Relaxed structures: NaTiO2

The amount of Hf in NaTiO2 was varied, by putting it in place of one Ti atom in cells of 28 and 16 atoms. In each cell the atoms and the lattice relaxed.

NaTiO2 (R-3m), relaxed in PBE (VASP):
{"group": "R-3m", "cell": {"a": 2.995, "c": 16.631}, "sites": [["Na", "3a", 0, 0, 0], ["O", "6c", 0, 0, 0.2362], ["Ti", "3b", 0, 0, 0.5]]}

Hf substituting for Ti in NaTiO2 (R-3m), 14.3% Hf, relaxed in PBE (VASP):
{"group": "R-3", "cell": {"a": 8.011, "c": 16.694}, "sites": [["Hf", "3a", 0, 0, 0], ["Na", "3b", 0, 0, 0.5], ["Na", "18f", 0.0459, 0.8044, 0.1662], ["O", "6c", 0, 0, 0.2554], ["O", "18f", 0.0466, 0.806, 0.9325], ["O", "18f", 0.048, 0.8071, 0.4028], ["Ti", "18f", 0.0414, 0.823, 0.6668]]}

Hf substituting for Ti in NaTiO2 (R-3m), 25% Hf, relaxed in PBE (VASP):
{"group": "R-3m", "cell": {"a": 6.092, "c": 16.721}, "sites": [["Hf", "3a", 0, 0, 0], ["Na", "3b", 0, 0, 0.5], ["Na", "9d", 0, 0.5, 0.5], ["O", "6c", 0, 0, 0.2637], ["O", "18h", 0.0012, 0.5006, 0.2627], ["Ti", "9e", 0, 0.5, 0]]}
